Computed properties of Ru3Te4 (R-3m)

Ru3Te4 was derived from Pt3Te4 (R-3m) by replacing Pt by Ru.

How was it computed?
VASP relaxed the cell in r2SCAN+rVV10, with PBE PAW potentials (Ru_pv, Te), a 450 eV cutoff, Gaussian smearing of 0.1 eV.

Computing times, on virtual CPUs of a shared AMD EPYC server
Method | k-points | One run
r2SCAN+rVV10 (VASP) | 11×11×11 | not given
OFR2 (VASP) | 11×11×11 | not given
PBEsol+DMFT (w2dynamics) | 10×10×10 | 21 min on 8 CPUs
One run is the wall time to compute the 7-atom cell from scratch, at fixed geometry with those k-points, plus any analysis of its bands, orbitals and charges, which differs between methods. DMFT's k-points and times are for primitive cells, which can have fewer atoms, and one run covers its bands and all the iterations of its loop.

A machine-learned potential finds that this structure, once disturbed, distorts and gains at least 126 meV per atom. The density of states is a broadened average over interpolated bands, and can be 20% or more from the value at the Fermi level itself.

Where are the atoms?
The crystal is trigonal (R-3m). Its primitive cell in fractional coordinates:
a, b, c = 3.927, 3.927, 12.355 Å; α, β, γ = 99.15°, 99.15°, 60°
Te 0.2949 0.2949 0.8846
Te 0.7051 0.7051 0.1154
Te 0.4475 0.4475 0.3424
Te 0.5525 0.5525 0.6576
Ru 0 0 0
Ru 0.1559 0.1559 0.4676
Ru 0.8441 0.8441 0.5324

What does the calculation predict?
Property | r2SCAN+rVV10
Formation energy (eV/atom) | 0.038
Volume per atom (Å³) | 23.18
Density of states at E_F (states/eV per atom) | 0.74

It has no band gap in r2SCAN+rVV10, and the states at the Fermi level are mainly Ru d and Te p. Dynamical mean-field theory (PBEsol+DMFT in w2dynamics; U = 4.7 eV and J = 0.62 eV on Ru d; a static U of 2 eV on Te p) describes the paramagnet at 600 K. Such results depend on U and J, and some true Mott insulators stay metals. The paramagnet is a Fermi liquid. It has a mass enhancement of 1.2 and no large unscreened d moment.

What is known of its stability?
In r2SCAN+rVV10 it is unstable against its elements.